Relaxed structures: CoNiGe

Films of CoNiGe were cut with (100) or (110) faces. Each has the bulk's composition, and bare surfaces. Indices refer to the conventional cell of the ordered crystal (Pmc21). The in-plane lattice was held at the bulk's, and all atoms relaxed.

CoNiGe (Pmc21), relaxed in r2SCAN:
{"group": "Pmc2_1", "cell": {"a": 3.772, "b": 7.175, "c": 5.021}, "sites": [["Co", "2a", 0, 0.4685, 0.5433], ["Co", "2b", 0.5, 0.3148, 0.8267], ["Ge", "2a", 0, 0.1479, 0.7069], ["Ge", "2b", 0.5, 0.3626, 0.2912], ["Ni", "2a", 0, 0.184, 0.1726], ["Ni", "2b", 0.5, 0.0381, 0.4594]]}

The (100) surface of CoNiGe (Pmc21), 9.4 Å film, spin-polarized, relaxed in r2SCAN:
30
Lattice="7.1744 0 0 0 5.0193 0 0 0 20.5398" pbc="T T F"
Ge 5.85 0.951 6.231
Ge 1.324 3.46 6.231
Co 3.571 0.058 6.486
Ni 1.072 0.902 6.508
Co 3.604 2.568 6.486
Ni 6.102 3.411 6.508
Ge 2.518 1.514 8.326
Co 4.952 1.667 8.329
Ge 4.657 4.023 8.326
Co 2.223 4.177 8.329
Ni 0.238 2.398 8.386
Ni 6.937 4.907 8.386
Co 3.777 0.178 10.27
Ni 1.325 0.936 10.27
Ge 6.111 1.078 10.27
Co 3.398 2.688 10.27
Ni 5.849 3.446 10.27
Ge 1.063 3.587 10.27
Ge 2.518 1.514 12.214
Co 4.952 1.667 12.211
Ni 0.238 2.398 12.154
Ge 4.657 4.023 12.214
Co 2.223 4.177 12.211
Ni 6.937 4.907 12.154
Ni 1.072 0.902 14.032
Ni 6.102 3.411 14.032
Co 3.571 0.058 14.054
Co 3.604 2.568 14.054
Ge 5.85 0.951 14.308
Ge 1.324 3.46 14.308

The (100) surface of CoNiGe (Pmc21), 9.4 Å film, spin-polarized, relaxed in PBEsol:
30
Lattice="7.1596 0 0 0 4.9977 0 0 0 20.5398" pbc="T T F"
Ge 5.875 0.949 6.327
Ge 1.285 3.448 6.327
Co 3.658 0.127 6.555
Ni 1.148 0.87 6.584
Co 3.501 2.625 6.555
Ni 6.012 3.368 6.584
Ge 2.572 1.486 8.387
Co 4.94 1.645 8.376
Ni 0.242 2.369 8.388
Ge 4.588 3.985 8.387
Co 2.22 4.144 8.376
Ni 6.917 4.868 8.388
Co 3.804 0.238 10.27
Ni 1.312 0.911 10.27
Ge 6.106 1.057 10.27
Co 3.356 2.737 10.27
Ni 5.847 3.41 10.27
Ge 1.054 3.555 10.27
Ge 2.572 1.486 12.153
Co 4.94 1.645 12.164
Ni 0.242 2.369 12.152
Ge 4.588 3.985 12.153
Co 2.22 4.144 12.164
Ni 6.917 4.868 12.152
Co 3.658 0.127 13.985
Ni 1.148 0.87 13.955
Co 3.501 2.625 13.985
Ni 6.012 3.368 13.955
Ge 5.875 0.949 14.213
Ge 1.285 3.448 14.213

The (110) surface of CoNiGe (Pmc21), 10.0 Å film, spin-polarized, relaxed in r2SCAN:
36
Lattice="5.0193 0 0 0 8.106 0 0 0 22.0871" pbc="T T F"
Ge 3.803 2.941 6.43
Co 1.333 2.938 6.531
Ge 3.454 7.086 6.468
Ni 0.924 7.019 6.737
Ni 4.864 1.062 7.54
Co 2.622 4.972 7.505
Ni 2.354 0.772 7.741
Co 0.142 4.771 7.665
Co 4.246 7.011 8.681
Ge 1.05 2.671 8.828
Ni 3.449 2.906 8.81
Ge 1.596 6.714 8.887
Ge 3.588 0.798 9.835
Ge 4.021 4.935 9.785
Ni 0.947 0.592 10.022
Co 1.659 4.592 9.966
Ni 4.889 2.856 10.953
Co 2.744 6.868 10.968
Ni 2.379 2.422 11.134
Co 0.234 6.517 11.119
Co 4.169 0.687 12.121
Ni 3.457 4.687 12.065
Ge 1.511 0.344 12.302
Ge 1.079 4.481 12.252
Ge 4.106 6.671 13.2
Ni 0.939 2.373 13.277
Ge 3.56 2.608 13.259
Co 1.736 6.374 13.406
Ni 4.863 4.507 14.346
Co 2.651 0.508 14.422
Ni 2.354 4.216 14.547
Co 0.112 0.307 14.582
Ni 3.434 6.366 15.35
Co 3.843 2.341 15.556
Ge 0.944 6.299 15.619
Ge 1.293 2.338 15.657

The (110) surface of CoNiGe (Pmc21), 10.0 Å film, spin-polarized, relaxed in PBEsol:
36
Lattice="4.9977 0 0 0 8.0914 0 0 0 22.0871" pbc="T T F"
Ge 4.017 3.149 6.502
Ge 3.425 7.103 6.564
Co 1.582 3.04 6.736
Ni 0.901 7.036 6.8
Ni 4.804 1.094 7.546
Co 2.685 5.049 7.575
Ni 2.295 0.793 7.771
Co 0.2 4.812 7.767
Ni 3.356 2.932 8.788
Co 4.188 7.014 8.763
Ge 0.971 2.68 8.892
Ge 1.547 6.7 8.94
Ge 3.517 0.828 9.844
Ge 3.969 4.949 9.819
Ni 0.867 0.591 10.013
Co 1.621 4.615 9.987
Ni 4.782 2.861 10.947
Co 2.75 6.886 10.941
Ni 2.283 2.408 11.14
Co 0.251 6.475 11.146
Co 4.12 0.654 12.101
Ni 3.366 4.678 12.074
Ge 1.018 4.441 12.244
Ge 1.47 0.321 12.268
Ge 4.046 6.66 13.147
Ge 3.47 2.59 13.195
Ni 0.858 2.338 13.3
Co 1.689 6.347 13.324
Co 2.699 0.457 14.32
Ni 4.794 4.476 14.317
Co 0.186 0.22 14.512
Ni 2.305 4.175 14.541
Ni 3.4 6.325 15.287
Co 4.081 2.229 15.351
Ge 0.926 6.258 15.523
Ge 1.518 2.12 15.585
